Relaxed structures: Al3As2Sb

In Al3As2Sb, one Sb atom in 5 was replaced by Si, Ge or Sn. All runs used one cell of 30 atoms, in which the atoms and the lattice relaxed.

Si substituting for Sb in Al3As2Sb (Imm2), 1 in 5, relaxed in PBEsol (GPAW):
30
Lattice="6.0665 6.1842 2.9378 -6.0665 6.1842 -2.9378 -8.0832 0 5.8646" pbc="T T T"
Al -4.044 4.015 -0.074
Al -4.044 8.354 -0.074
As -4.034 2.068 1.434
As -0.011 2.069 1.45
Sb -8.108 6.184 1.419
Sb -4.02 6.184 1.448
Sb 0.076 6.184 1.437
As -4.034 10.301 1.434
As -0.011 10.299 1.45
Al -6.055 2.17 2.864
Al -2.03 2.2 2.87
Al -6.055 10.198 2.864
Al -2.03 10.168 2.87
Al 2.211 6.184 3.027
Al 5.868 6.184 3.041
Al -10.143 6.184 3.105
Al -6.077 6.184 3.113
Al -1.969 6.184 3.124
As -10.107 4.078 4.376
As -6.037 4.094 4.404
As -2.033 4.103 4.424
As -10.107 8.29 4.376
As -6.037 8.274 4.404
As -2.033 8.265 4.424
Al -8.084 4.006 5.792
Al -8.084 8.362 5.792
Al -4.045 4.147 5.902
Al -4.045 8.222 5.902
Si -4.033 6.184 7.259
Sb -0.064 6.184 7.318

Ge substituting for Sb in Al3As2Sb (Imm2), 1 in 5, relaxed in PBEsol (GPAW):
30
Lattice="6.0696 6.1882 2.9415 -6.0696 6.1882 -2.9415 -8.0865 0 5.8703" pbc="T T T"
Al -4.044 4.015 -0.071
Al -4.044 8.361 -0.071
As -4.036 2.071 1.443
Sb -8.112 6.188 1.424
Sb -4.022 6.188 1.447
Sb 0.081 6.188 1.439
As -4.036 10.305 1.443
As -0.007 2.074 1.455
As -0.007 10.302 1.455
Al -6.062 2.171 2.866
Al -2.028 2.198 2.875
Al -6.062 10.205 2.866
Al -2.028 10.179 2.875
Al 2.199 6.188 3.049
Al -10.15 6.188 3.106
Al -6.078 6.188 3.113
Al -1.972 6.188 3.12
Al 5.883 6.188 3.061
As -10.111 4.085 4.383
As -6.044 4.095 4.404
As -2.031 4.106 4.421
As -10.111 8.291 4.383
As -6.044 8.281 4.404
As -2.031 8.27 4.421
Al -8.086 4.009 5.798
Al -8.086 8.367 5.798
Al -4.047 4.127 5.893
Al -4.047 8.25 5.893
Ge -4.034 6.188 7.253
Sb -0.068 6.188 7.325

Sn substituting for Sb in Al3As2Sb (Imm2), 1 in 5, spin-polarized, relaxed in PBEsol (GPAW):
30
Lattice="6.0855 6.2187 2.9584 -6.0855 6.2187 -2.9584 -8.1125 0 5.914" pbc="T T T"
Al -6.169 6.219 -2.74
Al -4.044 4.02 -0.058
Al -4.044 8.417 -0.058
Sb -4.044 6.219 1.444
As -4.058 2.1 1.499
As 0.012 2.111 1.484
Sb -8.132 6.219 1.453
Sb 0.081 6.219 1.453
As -4.058 10.337 1.499
As 0.012 10.326 1.484
Al -6.111 2.183 2.887
Al -2.018 2.189 2.896
Al -2.018 10.248 2.896
Al -6.111 10.254 2.887
Al -10.181 6.219 3.128
Al -6.085 6.219 3.127
Al -1.996 6.219 3.111
Al 2.118 6.219 3.177
As -10.142 4.129 4.422
As -6.088 4.108 4.415
As -2.032 4.12 4.41
As -10.142 8.308 4.422
As -6.088 8.33 4.415
As -2.032 8.317 4.41
Al -8.108 4.035 5.84
Al -8.108 8.403 5.84
Al -4.059 4.036 5.85
Al -4.059 8.402 5.85
Sn -4.052 6.219 7.29
Sb -0.074 6.219 7.369
